Relaxed structures: NbMoTe4

Biaxial strain was applied to a sheet of NbMoTe4 in its plane. Positive strain is tensile. Only the atoms relaxed in the strained cells.

A sheet of NbMoTe4, +1% biaxial strain in its plane, relaxed in PBEsol (GPAW):
6
Lattice="3.5586 0 0 0 6.1458 0 0 0 16.6896" pbc="T T F"
Te 1.779 5.606 6.451
Te 0 2.578 6.581
Nb 0 0.42 8.345
Mo 1.779 3.669 8.345
Te 0 2.578 10.109
Te 1.779 5.606 10.238

A sheet of NbMoTe4, +2% biaxial strain in its plane, relaxed in PBEsol (GPAW):
6
Lattice="3.5939 0 0 0 6.2066 0 0 0 16.6896" pbc="T T F"
Te 1.797 5.662 6.47
Te 0 2.605 6.592
Nb 0 0.426 8.345
Mo 1.797 3.701 8.345
Te 0 2.605 10.097
Te 1.797 5.662 10.219

A sheet of NbMoTe4, +4% biaxial strain in its plane, relaxed in PBEsol (GPAW):
6
Lattice="3.6643 0 0 0 6.3283 0 0 0 16.6896" pbc="T T F"
Te 1.832 5.771 6.516
Te 0 2.66 6.614
Nb 0 0.449 8.345
Mo 1.832 3.754 8.345
Te 0 2.66 10.075
Te 1.832 5.771 10.173
